Relaxed structures: In4GaSb5

In In4GaSb5, every Ga atom was replaced by B, Al or Au. Each began in the structure of In4GaSb5, and the atoms and the lattice relaxed within its symmetry.

In4GaSb5 (Cm), relaxed in LDA (SIESTA):
{"group": "Cm", "cell": {"a": 15.003, "b": 4.526, "c": 11.087, "beta": 119.47}, "sites": [["Ga", "2a", 0.2994, 0.5, 0.2], ["In", "2a", 0.0027, 0, 0.0026], ["In", "2a", 0.097, 0.5, 0.3972], ["In", "2a", 0.2028, 0, 0.8081], ["In", "2a", 0.3982, 0, 0.5927], ["Sb", "2a", 0.1022, 0.5, 0.6531], ["Sb", "2a", 0.2084, 0, 0.0649], ["Sb", "2a", 0.2969, 0.5, 0.4369], ["Sb", "2a", 0.4018, 0, 0.8476], ["Sb", "2a", 0.4904, 0.5, 0.2471]]}

In4BSb5 (Cm), relaxed in LDA (SIESTA):
{"group": "Cm", "cell": {"a": 14.539, "b": 4.375, "c": 10.812, "beta": 118.72}, "sites": [["B", "2a", 0.1998, 0, 0.7958], ["In", "2a", 0.104, 0.5, 0.4215], ["In", "2a", 0.2913, 0.5, 0.1749], ["In", "2a", 0.4091, 0, 0.6104], ["In", "2a", 0.4925, 0.5, 0.9907], ["Sb", "2a", 0.0311, 0, 0.759], ["Sb", "2a", 0.0947, 0.5, 0.158], ["Sb", "2a", 0.2086, 0, 0.5907], ["Sb", "2a", 0.2765, 0.5, 0.9063], ["Sb", "2a", 0.3923, 0, 0.3426]]}

In4AlSb5 (Cm), relaxed in PBE (VASP):
{"group": "Cm", "cell": {"a": 15.352, "b": 4.632, "c": 11.342, "beta": 119.47}, "sites": [["Al", "2a", 0.2995, 0.5, 0.2002], ["In", "2a", 0.0029, 0, 0.0023], ["In", "2a", 0.0968, 0.5, 0.3971], ["In", "2a", 0.2028, 0, 0.8079], ["In", "2a", 0.398, 0, 0.5927], ["Sb", "2a", 0.1021, 0.5, 0.653], ["Sb", "2a", 0.2089, 0, 0.0654], ["Sb", "2a", 0.2967, 0.5, 0.4368], ["Sb", "2a", 0.4019, 0, 0.8477], ["Sb", "2a", 0.4904, 0.5, 0.2469]]}

In4AlSb5 (Cm), relaxed in LDA (SIESTA):
{"group": "Cm", "cell": {"a": 15.015, "b": 4.533, "c": 11.092, "beta": 119.5}, "sites": [["Al", "2a", 0.2007, 0, 0.8004], ["In", "2a", 0.102, 0.5, 0.4066], ["In", "2a", 0.2976, 0.5, 0.1927], ["In", "2a", 0.4026, 0, 0.6026], ["In", "2a", 0.4972, 0.5, 0.9977], ["Sb", "2a", 0.0087, 0, 0.7527], ["Sb", "2a", 0.0983, 0.5, 0.152], ["Sb", "2a", 0.2028, 0, 0.5622], ["Sb", "2a", 0.2918, 0.5, 0.9358], ["Sb", "2a", 0.3982, 0, 0.3473]]}

In4AuSb5 (Cm), relaxed in LDA (SIESTA):
{"group": "Cm", "cell": {"a": 15.129, "b": 4.589, "c": 11.107, "beta": 121.66}, "sites": [["Au", "2a", 0.201, 0, 0.8023], ["In", "2a", 0.1065, 0.5, 0.4099], ["In", "2a", 0.2963, 0.5, 0.1901], ["In", "2a", 0.4055, 0, 0.6024], ["In", "2a", 0.4909, 0.5, 0.9952], ["Sb", "2a", 0.01, 0, 0.7574], ["Sb", "2a", 0.0969, 0.5, 0.1502], ["Sb", "2a", 0.208, 0, 0.5679], ["Sb", "2a", 0.284, 0.5, 0.9283], ["Sb", "2a", 0.4008, 0, 0.3462]]}

In4AuSb5 (Cm), held on the lattice of In4GaSb5, relaxed in PBE (VASP):
{"group": "Cm", "cell": {"a": 15.353, "b": 4.646, "c": 11.337, "beta": 119.61}, "sites": [["Au", "2a", 0.2973, 0.5, 0.1943], ["In", "2a", 0.0063, 0, 0.0049], ["In", "2a", 0.0971, 0.5, 0.397], ["In", "2a", 0.2023, 0, 0.8094], ["In", "2a", 0.3952, 0, 0.5914], ["Sb", "2a", 0.1003, 0.5, 0.6532], ["Sb", "2a", 0.2141, 0, 0.0719], ["Sb", "2a", 0.2957, 0.5, 0.4319], ["Sb", "2a", 0.4025, 0, 0.8499], ["Sb", "2a", 0.4893, 0.5, 0.2461]]}

In4AuSb5 (Cm), held on the lattice of In4GaSb5, relaxed in LDA (SIESTA):
{"group": "Cm", "cell": {"a": 15.001, "b": 4.54, "c": 11.078, "beta": 119.62}, "sites": [["Au", "2a", 0.2021, 0, 0.8048], ["In", "2a", 0.1049, 0.5, 0.4079], ["In", "2a", 0.2982, 0.5, 0.1914], ["In", "2a", 0.4029, 0, 0.6029], ["In", "2a", 0.4937, 0.5, 0.9956], ["Sb", "2a", 0.0091, 0, 0.7537], ["Sb", "2a", 0.0978, 0.5, 0.1499], ["Sb", "2a", 0.2039, 0, 0.5657], ["Sb", "2a", 0.2875, 0.5, 0.9309], ["Sb", "2a", 0.4, 0, 0.3472]]}
